Relaxed structures: In3GaAl2Sb6

In In3GaAl2Sb6, every Ga atom was replaced by B, Sc or Ti. Each began in the structure of In3GaAl2Sb6, and the atoms and the lattice relaxed within its symmetry.

In3GaAl2Sb6 (Pmm2), relaxed in PBEsol (our DFT code):
{"group": "Pmm2", "cell": {"a": 4.473, "b": 13.429, "c": 6.323}, "sites": [["Al", "2h", 0.5, 0.1671, 0.4998], ["Ga", "1d", 0.5, 0.5, 0.5005], ["In", "1a", 0, 0, 0.9999], ["In", "2g", 0, 0.334, 0.0002], ["Sb", "1b", 0, 0.5, 0.2681], ["Sb", "1c", 0.5, 0, 0.7329], ["Sb", "2g", 0, 0.1669, 0.266], ["Sb", "2h", 0.5, 0.3342, 0.7333]]}

In3GaAl2Sb6 (Pmm2), relaxed in N12 (VASP):
{"group": "Pmm2", "cell": {"a": 4.466, "b": 13.406, "c": 6.325}, "sites": [["Al", "2h", 0.5, 0.1667, 0.5002], ["Ga", "1d", 0.5, 0.5, 0.4997], ["In", "1a", 0, 0, 0.0002], ["In", "2g", 0, 0.3331, 0], ["Sb", "1b", 0, 0.5, 0.2664], ["Sb", "1c", 0.5, 0, 0.732], ["Sb", "2g", 0, 0.1666, 0.2684], ["Sb", "2h", 0.5, 0.3332, 0.7323]]}

In3GaAl2Sb6 (Pmm2), relaxed in HISS (our DFT code):
{"group": "Pmm2", "cell": {"a": 4.461, "b": 13.39, "c": 6.318}, "sites": [["Al", "2h", 0.5, 0.1672, 0.4997], ["Ga", "1d", 0.5, 0.5, 0.5007], ["In", "1a", 0, 0, 0.9998], ["In", "2g", 0, 0.334, 0.0002], ["Sb", "1b", 0, 0.5, 0.2677], ["Sb", "1c", 0.5, 0, 0.7335], ["Sb", "2g", 0, 0.1669, 0.2653], ["Sb", "2h", 0.5, 0.3342, 0.734]]}

In3BAl2Sb6 (Pmm2), relaxed in PBEsol (our DFT code):
{"group": "Pmm2", "cell": {"a": 4.342, "b": 13.116, "c": 6.224}, "sites": [["Al", "2h", 0.5, 0.1769, 0.4956], ["B", "1d", 0.5, 0.5, 0.5165], ["In", "1a", 0, 0, 0.9936], ["In", "2g", 0, 0.3496, 0.0052], ["Sb", "1b", 0, 0.5, 0.3254], ["Sb", "1c", 0.5, 0, 0.7168], ["Sb", "2g", 0, 0.1724, 0.2516], ["Sb", "2h", 0.5, 0.3546, 0.7216]]}

In3BAl2Sb6 (Pmm2), relaxed in N12 (VASP):
{"group": "Pmm2", "cell": {"a": 4.334, "b": 13.073, "c": 6.228}, "sites": [["Al", "2h", 0.5, 0.1763, 0.4957], ["B", "1d", 0.5, 0.5, 0.5159], ["In", "1a", 0, 0, 0.9939], ["In", "2g", 0, 0.3486, 0.0045], ["Sb", "1b", 0, 0.5, 0.3233], ["Sb", "1c", 0.5, 0, 0.7169], ["Sb", "2g", 0, 0.172, 0.2545], ["Sb", "2h", 0.5, 0.3538, 0.7203]]}

In3BAl2Sb6 (Pmm2), relaxed in HSE06 (our DFT code):
{"group": "Pmm2", "cell": {"a": 4.356, "b": 13.137, "c": 6.256}, "sites": [["Al", "2h", 0.5, 0.1764, 0.4953], ["B", "1d", 0.5, 0.5, 0.5171], ["In", "1a", 0, 0, 0.9938], ["In", "2g", 0, 0.3484, 0.0043], ["Sb", "1b", 0, 0.5, 0.322], ["Sb", "1c", 0.5, 0, 0.7183], ["Sb", "2g", 0, 0.172, 0.2531], ["Sb", "2h", 0.5, 0.3541, 0.7217]]}

In3BAl2Sb6 (Pmm2), relaxed in HISS (our DFT code):
{"group": "Pmm2", "cell": {"a": 4.334, "b": 13.076, "c": 6.22}, "sites": [["Al", "2h", 0.5, 0.1763, 0.4956], ["B", "1d", 0.5, 0.5, 0.5169], ["In", "1a", 0, 0, 0.9941], ["In", "2g", 0, 0.3481, 0.0041], ["Sb", "1b", 0, 0.5, 0.3203], ["Sb", "1c", 0.5, 0, 0.7194], ["Sb", "2g", 0, 0.1719, 0.2525], ["Sb", "2h", 0.5, 0.3541, 0.7224]]}

In3ScAl2Sb6 (Pmm2), relaxed in N12 (VASP):
{"group": "Pmm2", "cell": {"a": 4.497, "b": 13.718, "c": 6.343}, "sites": [["Al", "2h", 0.5, 0.1609, 0.5044], ["In", "1a", 0, 0, 0.004], ["In", "2g", 0, 0.3254, 0.9994], ["Sb", "1b", 0, 0.5, 0.2386], ["Sb", "1c", 0.5, 0, 0.7375], ["Sb", "2g", 0, 0.1635, 0.2739], ["Sb", "2h", 0.5, 0.3225, 0.7322], ["Sc", "1d", 0.5, 0.5, 0.5002]]}

In3ScAl2Sb6 (Pmm2), relaxed in r2SCAN (our DFT code):
{"group": "Pmm2", "cell": {"a": 4.531, "b": 13.795, "c": 6.393}, "sites": [["Al", "2h", 0.5, 0.1611, 0.5042], ["In", "1a", 0, 0, 0.0036], ["In", "2g", 0, 0.3253, 0.9995], ["Sb", "1b", 0, 0.5, 0.2362], ["Sb", "1c", 0.5, 0, 0.7386], ["Sb", "2g", 0, 0.1635, 0.2726], ["Sb", "2h", 0.5, 0.3225, 0.7347], ["Sc", "1d", 0.5, 0.5, 0.4996]]}

In3ScAl2Sb6 (Pmm2), relaxed in HSE06 (our DFT code):
{"group": "Pmm2", "cell": {"a": 4.527, "b": 13.78, "c": 6.385}, "sites": [["Al", "2h", 0.5, 0.161, 0.5038], ["In", "1a", 0, 0, 0.0034], ["In", "2g", 0, 0.3252, 0.9996], ["Sb", "1b", 0, 0.5, 0.2357], ["Sb", "1c", 0.5, 0, 0.7388], ["Sb", "2g", 0, 0.1634, 0.2722], ["Sb", "2h", 0.5, 0.3221, 0.7354], ["Sc", "1d", 0.5, 0.5, 0.5]]}

In3ScAl2Sb6 (Pmm2), relaxed in HISS (our DFT code):
{"group": "Pmm2", "cell": {"a": 4.508, "b": 13.712, "c": 6.356}, "sites": [["Al", "2h", 0.5, 0.1608, 0.5034], ["In", "1a", 0, 0, 0.0031], ["In", "2g", 0, 0.3251, 0.9997], ["Sb", "1b", 0, 0.5, 0.2336], ["Sb", "1c", 0.5, 0, 0.7396], ["Sb", "2g", 0, 0.1633, 0.2713], ["Sb", "2h", 0.5, 0.3215, 0.7372], ["Sc", "1d", 0.5, 0.5, 0.5004]]}

In3TiAl2Sb6 (Pmm2), spin-polarized, relaxed in N12 (VASP):
{"group": "Pmm2", "cell": {"a": 4.472, "b": 13.561, "c": 6.319}, "sites": [["Al", "2h", 0.5, 0.1636, 0.5028], ["In", "1a", 0, 0, 0.0025], ["In", "2g", 0, 0.3302, 0.9998], ["Sb", "1b", 0, 0.5, 0.2625], ["Sb", "1c", 0.5, 0, 0.735], ["Sb", "2g", 0, 0.1651, 0.2713], ["Sb", "2h", 0.5, 0.3301, 0.7258], ["Ti", "1d", 0.5, 0.5, 0.5004]]}

In3TiAl2Sb6 (Pmm2), spin-polarized, relaxed in HSE06 (our DFT code):
{"group": "Pmm2", "cell": {"a": 4.534, "b": 13.705, "c": 6.306}, "sites": [["Al", "2h", 0.5, 0.163, 0.5014], ["In", "1a", 0, 0, 0.0002], ["In", "2g", 0, 0.3298, 0.0002], ["Sb", "1b", 0, 0.5, 0.2584], ["Sb", "1c", 0.5, 0, 0.7351], ["Sb", "2g", 0, 0.1648, 0.2687], ["Sb", "2h", 0.5, 0.3268, 0.7315], ["Ti", "1d", 0.5, 0.5, 0.5026]]}

In3TiAl2Sb6 (Pmm2), spin-polarized, relaxed in HISS (our DFT code):
{"group": "Pmm2", "cell": {"a": 4.514, "b": 13.654, "c": 6.276}, "sites": [["Al", "2h", 0.5, 0.1626, 0.5011], ["In", "1a", 0, 0, 0.0004], ["In", "2g", 0, 0.3294, 0.0002], ["Sb", "1b", 0, 0.5, 0.2548], ["Sb", "1c", 0.5, 0, 0.7362], ["Sb", "2g", 0, 0.1647, 0.2679], ["Sb", "2h", 0.5, 0.3256, 0.7332], ["Ti", "1d", 0.5, 0.5, 0.5036]]}
